Tetragonal CuNiSn4 from first principles

This crystal was derived from CoNiSn4 (P4/mmm) by replacing Co by Cu.

How was it computed?
Structure relaxed by r2SCAN in a DFT program. Relaxed separately: the hybrid HSE06.

Computing times, on virtual CPUs of a shared AMD EPYC server
Method | k-points | One run
r2SCAN | 8×8×6 | 47 s on 1 CPU
r2SCAN+rVV10 | 8×8×6 | 33 s on 1 CPU
HSE06 | 7×7×5 | 50 s on 4 CPUs
HISS | 7×7×5 | 39 s on 4 CPUs
One run is the wall time to compute the 6-atom cell from scratch, at fixed geometry with those k-points, plus any analysis of its bands, orbitals and charges, which differs between methods.

The properties listed below are for a state with no moment on Ni. The plasma energy is the unscreened one, from the bands' slopes on the Fermi surface, which was sampled on a fine grid of its own, and not on the k-mesh. It is not the plasmon's energy, which is shifted by transitions between bands. Among metals that have been measured, Drude fits to optical data mostly come within 10% of such values for simple and noble metals. They are up to about 40% lower for transition metals and their compounds, and lower still for strongly correlated ones. The mean over directions is a root mean square. The resistivity is only the part that phonons cause in a perfect, ordered crystal, by the Boltzmann equation with harmonic phonons and no thermal expansion. In tests, half of 74 compounds measured 1.1 to 2 times r2SCAN's value, or 1.2 to 2.1 times PBEsol's, in part from their defects. A quarter measured more, carbides often several times as much, and a few about a third less than was computed. The mean over directions is the inverse of the mean conductivity, and is near a polycrystal's value. HSE06 tends to make a metal's bands too wide and its moments too large, so a GGA is often nearer to measurement.

Where are the atoms?
The crystal is tetragonal (P4/mmm). Its primitive cell in extended XYZ format, in Å:
6
Lattice="4.4631 0 0 0 4.4631 0 0 0 6.3577" pbc="T T T"
Cu 0 0 0
Ni 2.232 2.232 3.179
Sn 0 2.232 1.626
Sn 0 2.232 4.731
Sn 2.232 0 1.626
Sn 2.232 0 4.731

What does the calculation predict?
Property | r2SCAN | HSE06
Formation energy (eV/atom) | −0.012 | −0.052
Volume per atom (Å³) | 21.11 | 21.16
Resistivity from phonons at 300 K (mean over directions), in μΩ cm | 11.2 | n/a
Drude plasma energy (mean over directions), in eV | 6.45 | n/a

It has no band gap in r2SCAN. It has none in HSE06 or HISS either.

What is known of its stability?
At 0 K, r2SCAN finds no imaginary vibration in a supercell of 108 atoms.